Relaxed structures: SrPdFeAs2

A uniaxial stress strained SrPdFeAs2 along [001]. Positive strain is tensile. The atoms and the rest of the lattice relaxed, so that the only stress is the imposed one.

SrPdFeAs2 (F222), spin-polarized, relaxed in r2SCAN (VASP):
{"group": "F222", "cell": {"a": 5.893, "b": 5.907, "c": 11.646}, "sites": [["As", "8g", 0, 0, 0.3635], ["Fe", "4c", 0.25, 0.25, 0.25], ["Pd", "4d", 0.25, 0.25, 0.75], ["Sr", "4a", 0, 0, 0]]}

SrPdFeAs2 (F222), +0.8% uniaxial strain along [001], spin-polarized, relaxed in PBEsol (GPAW):
{"group": "F222", "cell": {"a": 5.846, "b": 5.853, "c": 11.272}, "sites": [["As", "8g", 0, 0, 0.3658], ["Fe", "4c", 0.25, 0.25, 0.25], ["Pd", "4d", 0.25, 0.25, 0.75], ["Sr", "4a", 0, 0, 0]]}

SrPdFeAs2 (F222), +1.6% uniaxial strain along [001], spin-polarized, relaxed in PBEsol (GPAW):
{"group": "F222", "cell": {"a": 5.831, "b": 5.84, "c": 11.362}, "sites": [["As", "8g", 0, 0, 0.3655], ["Fe", "4c", 0.25, 0.25, 0.25], ["Pd", "4d", 0.25, 0.25, 0.75], ["Sr", "4a", 0, 0, 0]]}

SrPdFeAs2 (F222), +2.4% uniaxial strain along [001], spin-polarized, relaxed in PBEsol (GPAW):
{"group": "F222", "cell": {"a": 5.816, "b": 5.827, "c": 11.451}, "sites": [["As", "8g", 0, 0, 0.3652], ["Fe", "4c", 0.25, 0.25, 0.25], ["Pd", "4d", 0.25, 0.25, 0.75], ["Sr", "4a", 0, 0, 0]]}

SrPdFeAs2 (F222), +2.4% uniaxial strain along [001], other dimensions held, spin-polarized, relaxed in PBEsol (GPAW):
{"group": "F222", "cell": {"a": 5.862, "b": 5.866, "c": 11.451}, "sites": [["As", "8g", 0, 0, 0.3643], ["Fe", "4c", 0.25, 0.25, 0.25], ["Pd", "4d", 0.25, 0.25, 0.75], ["Sr", "4a", 0, 0, 0]]}

SrPdFeAs2 (F222), +2.4% uniaxial strain along [001], other dimensions held, spin-polarized, relaxed in r2SCAN (VASP):
{"group": "F222", "cell": {"a": 5.893, "b": 5.907, "c": 11.927}, "sites": [["As", "8g", 0, 0, 0.362], ["Fe", "4c", 0.25, 0.25, 0.25], ["Pd", "4d", 0.25, 0.25, 0.75], ["Sr", "4a", 0, 0, 0]]}
